Crystal record: Sm3Co2Sn7 (Cmmm)

The starting structure is that of Ho3Co2Si7 (Amm2), with Ho replaced by Sm, and Si replaced by Sn.

Method
VASP relaxed the atoms and the lattice in PBE, with PBE PAW potentials (Co, Sn_d, Sm_3), a 520 eV cutoff, Gaussian smearing of 0.1 eV and 6×6×6 k-points along the computed cell's own vectors. The spins are collinear and spin–orbit coupling is left out, so no moment has an orbital part. An atom's moment is the part within a sphere round it, so the atoms' moments needn't add up to the cell's.

Computing times, on virtual CPUs of a shared server
Method | k-points | Work | Runs | Total CPU time
PBE (VASP) | 6×6×6 | 1 cell of 12 atoms, relaxed | 7 | 13 h
A total includes any relaxation, mostly from another method's geometry, and further runs for band edges, spin states, other properties or references, whose cells and meshes can differ.

The 4f electrons of Sm are frozen in the core, as in Sm³⁺, so no computed moment includes theirs. By Hund's rules the free ion has 0.71 μB, from spin and orbit together, and a crystal's field can lower that. The PBE formation energy is against the pure elements, each relaxed by the same method, and has no fitted corrections. In a test on known compounds, such values lay typically 0.05 eV per atom from measured enthalpies, and over 0.18 in one case of ten. It doesn't show whether the crystal is stable against other compounds.

Structure
The crystal is orthorhombic, Cmmm (No. 65), with a = 4.585 Å, b = 27.385 Å, c = 4.563 Å. These and the sites are of the conventional cell, and the computed one has 12 atoms.

Element | Site | Position | Spin moment in PBE, without the 4f electrons of Sm (μB)
Co | 4i | 0, 0.3723, 0 | 0.00
Sn | 4i | 0, 0.0910, 0 | 0.00
Sn | 4i | 0, 0.2825, 0 | 0.00
Sn | 4j | 0, 0.4096, 1/2 | 0.00
Sn | 2d | 0, 0, 1/2 | 0.00
Sm | 4j | 0, 0.1853, 1/2 | 0.00
Sm | 2b | 0, 1/2, 0 | 0.00

Results
Property | Method and value
Net spin moment of the 12-atom cell, without the 4f electrons of Sm | PBE gives 0.00 μB
Formation energy | PBE gives −0.493 eV/atom
Volume | PBE gives 23.87 Å³ per atom

In PBE the state given has no atom with a moment of 0.1 μB or more, and no gap or one of under 0.1 eV. Its spins started with sizes of 2.5 μB on Co. The crystal was first relaxed from a start with parallel spins, and two other patterns of signs were then tried at that geometry. Both ended with much the same moments as the first. An order that wasn't tried may lie lower. The relaxation kept the symmetry of the atoms and their starting spins. Any distortions of under 0.02 Å were then averaged out. The crystal started in the space group Amm2 and ended in Cmmm.